Relaxed structures: TaAs

Films of TaAs with (11-20) faces were cut to different thicknesses. Each has the bulk's composition, and bare surfaces. The in-plane lattice was held at the bulk's, and all atoms relaxed.

The (11-20) surface of TaAs (P-6m2), 6.8 Å film, relaxed in PBEsol (Quantum ESPRESSO):
8
Lattice="3.4597 0 0 0 5.8444 0 0 0 18.0627" pbc="T T F"
As 0 0.928 6.18
Ta 1.73 2.663 6.975
Ta 1.73 0.15 8.134
As 0 4.052 8.193
As 0 1.13 9.87
Ta 1.73 3.072 9.929
Ta 1.73 5.586 11.087
As 0 3.85 11.883

The (11-20) surface of TaAs (P-6m2), 8.4 Å film, relaxed in PBEsol (Quantum ESPRESSO):
10
Lattice="3.4597 0 0 0 5.8444 0 0 0 19.7502" pbc="T T F"
As 0 0.85 6.164
Ta 1.73 2.599 6.956
As 0 4.057 8.137
Ta 1.73 0.172 8.167
As 0 1.083 9.875
Ta 1.73 3.041 9.875
Ta 1.73 0.172 11.583
As 0 4.057 11.613
Ta 1.73 2.599 12.794
As 0 0.85 13.586

The (11-20) surface of TaAs (P-6m2), 10.1 Å film, relaxed in PBEsol (Quantum ESPRESSO):
12
Lattice="3.4597 0 0 0 5.8444 0 0 0 21.4378" pbc="T T F"
As 0 0.822 6.183
Ta 1.73 2.578 6.945
As 0 4.043 8.118
Ta 1.73 0.156 8.192
As 0 1.073 9.913
Ta 1.73 3.017 9.855
As 0 3.995 11.525
Ta 1.73 0.095 11.583
Ta 1.73 3.078 13.246
As 0 1.121 13.319
Ta 1.73 5.501 14.492
As 0 3.744 15.255

The (11-20) surface of TaAs (P-6m2), 11.8 Å film, relaxed in PBEsol (Quantum ESPRESSO):
14
Lattice="3.4597 0 0 0 5.8444 0 0 0 23.1253" pbc="T T F"
As 0 0.824 6.182
Ta 1.73 2.581 6.944
As 0 4.02 8.146
Ta 1.73 0.136 8.168
As 0 1.048 9.89
Ta 1.73 3.003 9.868
Ta 1.73 0.071 11.563
As 0 3.979 11.563
As 0 1.048 13.235
Ta 1.73 3.003 13.257
Ta 1.73 0.136 14.958
As 0 4.02 14.98
Ta 1.73 2.581 16.181
As 0 0.824 16.943
